Rb2NbMnF6 (Fm-3m)

This crystal was modelled from Rb2VMnF6 (Fm-3m) by replacing V by Nb.

We optimised the atoms and lattice with plane-wave HSE06 in our DFT code, keeping the symmetry. We then ran PBEsol+SOC (VASP) on the result. For comparison we relaxed it with r2SCAN (our DFT code) and the machine-learned potential MACE-MPA-0.

Computing times, on virtual CPUs of a shared AMD EPYC server
Method | k-points | One run
HSE06 (our DFT code) | 7×7×7 | 54 s on 12 CPUs
r2SCAN (our DFT code) | 7×7×7 | 68 s on 1 CPU
PBEsol+SOC (VASP) | 7×7×7 | not given
SCAN+rVV10 (VASP) | 7×7×7 | not given
TPSSh (VASP) | 3×3×3 | not given
MACE-MPA-0 | n/a | under 1 s on 1 CPU
PBEsol+DMFT (w2dynamics) | 10×10×10 | not given
One run is the wall time to compute the 10-atom cell from scratch, at fixed geometry with those k-points, plus any analysis of its bands, orbitals and charges, which differs between methods. Semilocal runs correct the energies, forces and stresses of TPSSh (VASP) for a coarse k-mesh, and a single run's time leaves them out. DMFT's k-points and times are for primitive cells, which can have fewer atoms, and one run covers its bands and all the iterations of its loop.

The formation energy's elemental references include antiferromagnetic fcc Mn. Bulk Rb2NbMnF6 was computed with parallel spins. At its relaxed geometry under PBEsol, one antiparallel start ends about 45 meV per magnetic atom higher, and no other order was tried.

The crystal is cubic (Fm-3m). Its primitive cell in extended XYZ format, in Å:
10
Lattice="0 4.332 4.332 4.332 0 4.332 4.332 4.332 0" pbc="T T T"
F 2.117 4.332 4.332
F 6.546 4.332 4.332
F 4.332 2.117 4.332
F 4.332 6.546 4.332
F 4.332 4.332 2.117
F 4.332 4.332 6.546
Nb 4.332 4.332 4.332
Mn 0 0 0
Rb 2.166 2.166 2.166
Rb 6.498 6.498 6.498

Mn has 6 F at 2.12 Å; Nb has 6 F at 2.21 Å.

Band gap (eV): HSE06 gives 2.01, r2SCAN gives 1.18, PBEsol+SOC gives 0.36
Formation energy (eV/atom): HSE06 gives −2.724, r2SCAN gives −2.813
Spin moment per atom (μB): HSE06 gives 0.20, r2SCAN gives 0.20, PBEsol+SOC gives 0.20
Volume per atom (Å³): HSE06 gives 16.26, r2SCAN gives 15.98, MACE-MPA-0 gives 17.38
Bulk modulus (GPa): MACE-MPA-0 gives 72
Harmonic-mean electron mass (m_e): r2SCAN gives 0.480
Shear modulus (GPa): MACE-MPA-0 gives 20

Dynamical mean-field theory (PBEsol+DMFT in w2dynamics; U = 6.8 eV and J = 0.76 eV on Mn d; U = 3.1 eV and J = 0.48 eV on Nb d; a static U of 12 eV on F p) describes the paramagnet at 600 K. Such results depend on U and J, and a gap is typically 0.6 eV off. The paramagnet is an insulator, whose states are 95% Nb and Mn d just below the gap and 88% just above. It has a gap of about 3.3 eV and unscreened d moments of up to 4.9 μB.

At 0 K, HSE06 finds no imaginary vibration at the zone centre.